Sr2TaSnO6 (C2/m)

This crystal was modelled from Sr2RuSnO6 (C2/m; itself made from SrRuO3 by substitution) by replacing Ru by Ta.

The geometry is from PBE (VASP, 520 eV cutoff) under symmetry constraints. Values from the machine-learned potential SevenNet-l3i5 follow a separate relaxation.

Computing times, on virtual CPUs of a shared server
Method | k-points | One run
PBE (VASP) | 7×7×7 | 2.8 min on 4 CPUs
r2SCAN+rVV10 (VASP) | 7×7×7 | 4.4 min on 8 CPUs
SevenNet-l3i5 | n/a | under 1 s on 1 CPU
One run is the wall time to compute the 10-atom cell from scratch, at fixed geometry with those k-points, plus any analysis of its bands, orbitals and charges, which differs between methods.

A machine-learned potential finds that this structure, once disturbed, distorts and gains at least 58 meV per atom. The density of states is a broadened average over interpolated bands, and can be 20% or more from the value at the Fermi level itself.

data_Sr2TaSnO6
_symmetry_space_group_name_H-M 'C2/m'
_symmetry_Int_Tables_number 12
_cell_length_a 10.1
_cell_length_b 5.864
_cell_length_c 5.917
_cell_angle_alpha 90
_cell_angle_beta 124.91
_cell_angle_gamma 90
loop_
_atom_site_label
_atom_site_fract_x
_atom_site_fract_y
_atom_site_fract_z
O1 0.0517 0.2397 0.3185
O2 0.7665 0 0.1752
Sr1 0.2519 0 0.2651
Ta1 0 0 0.5
Sn1 0 0.5 0

At 0 K, SevenNet-l3i5 finds it unstable, with imaginary vibration in a supercell of 80 atoms (down to 404i cm⁻¹).

Method | Formation energy (eV/atom) | Volume per atom (Å³) | Bulk modulus (GPa) | Density of states at E_F (states/eV per atom)
PBE | −2.561 | 14.37 | n/a | 0.22
SevenNet-l3i5 | −2.555 | 14.36 | 116 | n/a

It has no band gap in PBE, and the states at the Fermi level are mainly O p and Sn s.